Relaxed structures: NbRh3

In NbRh3, a fraction x of the Rh atoms was replaced by Co. Every composition used one cell of 8 atoms with 6 of these sites, and the atoms and the lattice relaxed.

Nb2CoRh5 (I4/mmm), relaxed in PBEsol:
{"group": "I4/mmm", "cell": {"a": 5.398, "c": 7.597}, "sites": [["Co", "2b", 0, 0, 0.5], ["Nb", "4c", 0, 0.5, 0], ["Rh", "2a", 0, 0, 0], ["Rh", "8f", 0.25, 0.25, 0.25]]}

Nb2CoRh5 (I4/mmm), relaxed in HSE06:
{"group": "I4/mmm", "cell": {"a": 5.406, "c": 7.575}, "sites": [["Co", "2b", 0, 0, 0.5], ["Nb", "4c", 0, 0.5, 0], ["Rh", "2a", 0, 0, 0], ["Rh", "8f", 0.25, 0.25, 0.25]]}

Nb2Co3Rh3 (Fmmm), relaxed in PBEsol:
{"group": "Fmmm", "cell": {"a": 7.443, "b": 7.451, "c": 7.488}, "sites": [["Co", "4a", 0, 0, 0], ["Co", "8c", 0, 0.25, 0.25], ["Nb", "8e", 0.25, 0.25, 0], ["Rh", "4b", 0, 0, 0.5], ["Rh", "8d", 0.25, 0, 0.25]]}

Nb2Co3Rh3 (Fmmm), relaxed in HSE06:
{"group": "Fmmm", "cell": {"a": 7.417, "b": 7.477, "c": 7.486}, "sites": [["Co", "4a", 0, 0, 0], ["Co", "8d", 0.25, 0, 0.25], ["Nb", "8e", 0.25, 0.25, 0], ["Rh", "4b", 0, 0, 0.5], ["Rh", "8c", 0, 0.25, 0.25]]}

Nb2Co3Rh3 (Fmmm), relaxed in HSEsol:
{"group": "Fmmm", "cell": {"a": 7.365, "b": 7.416, "c": 7.429}, "sites": [["Co", "4a", 0, 0, 0], ["Co", "8d", 0.25, 0, 0.25], ["Nb", "8e", 0.25, 0.25, 0], ["Rh", "4b", 0, 0, 0.5], ["Rh", "8c", 0, 0.25, 0.25]]}

Nb2Co5Rh (I4/mmm), relaxed in PBEsol:
{"group": "I4/mmm", "cell": {"a": 5.164, "c": 7.231}, "sites": [["Co", "2a", 0, 0, 0], ["Co", "8f", 0.25, 0.25, 0.25], ["Nb", "4c", 0, 0.5, 0], ["Rh", "2b", 0, 0, 0.5]]}

Nb2Co5Rh (I4/mmm), relaxed in HSE06:
{"group": "I4/mmm", "cell": {"a": 5.152, "c": 7.249}, "sites": [["Co", "2a", 0, 0, 0], ["Co", "8f", 0.25, 0.25, 0.25], ["Nb", "4c", 0, 0.5, 0], ["Rh", "2b", 0, 0, 0.5]]}

NbCo3 (Pm-3m), relaxed in HSEsol:
{"group": "Pm-3m", "cell": {"a": 3.553}, "sites": [["Co", "3c", 0, 0.5, 0.5], ["Nb", "1a", 0, 0, 0]]}
